Computed properties of MoRu2Ni (P-6m2)

MoRu2Ni was built from MoRu2Co (P-6m2; itself made from Ru by substitution) by replacing Co by Ni.

Structure relaxed by PBE in the program VASP. Relaxed separately: the machine-learned potential PET-OMat-S.

Computing times, on virtual CPUs of a shared server
Method | k-points | One run
PBE (VASP) | 17×17×5 | not given
r2SCAN (Quantum ESPRESSO) | 17×17×5 | 7.7 min on 4 CPUs
PET-OMat-S | n/a | under 1 s on 1 CPU
One run is the wall time to compute the 4-atom cell from scratch, at fixed geometry with those k-points, plus any analysis of its bands, orbitals and charges, which differs between methods.

The properties listed below are for a state with no moment on Ni. The plasma energy is the unscreened one, from the bands' slopes on the Fermi surface, which was sampled on a fine grid of its own, and not on the k-mesh. It is not the plasmon's energy, which is shifted by transitions between bands. Among metals that have been measured, Drude fits to optical data mostly come within 10% of such values for simple and noble metals. They are up to about 40% lower for transition metals and their compounds, and lower still for strongly correlated ones. The mean over directions is a root mean square. The product ρλ of resistivity and mean free path follows from the Fermi surface alone, which was sampled on a fine grid of its own, and not on the k-mesh. It assumes one mean free path λ for all electrons, and gives neither ρ nor λ by itself. The smaller it is, the less resistivity a thin film's or wire's surfaces add. As a guide to real films it is rough: among metals that have been measured, fits to resistivity against thickness match it for some, and are larger for most, at times tenfold. The mean over directions is a harmonic one.

The crystal is hexagonal (P-6m2). Its primitive cell in extended XYZ format, in Å:
4
Lattice="2.7353 0 0 -1.3677 2.3688 0 0 0 8.4744" pbc="T T T"
Ni 0 0 0
Mo 0 0 4.237
Ru 0 1.579 2.05
Ru 0 1.579 6.425

At 0 K, PET-OMat-S finds no imaginary vibration in a supercell of 64 atoms. In PBE it is unstable against its elements.

Method | Formation energy (eV/atom) | Volume per atom (Å³) | Drude plasma energy (mean over directions), in eV | Resistivity times mean free path, ρλ (mean over directions), in 10⁻¹⁶ Ω m²
PBE | 0.117 | 13.73 | 5.77 | 5.93
PET-OMat-S | 0.096 | 13.65 | n/a | n/a

It has no band gap in PBE, and the states at the Fermi level are mainly Ru d and Ni d.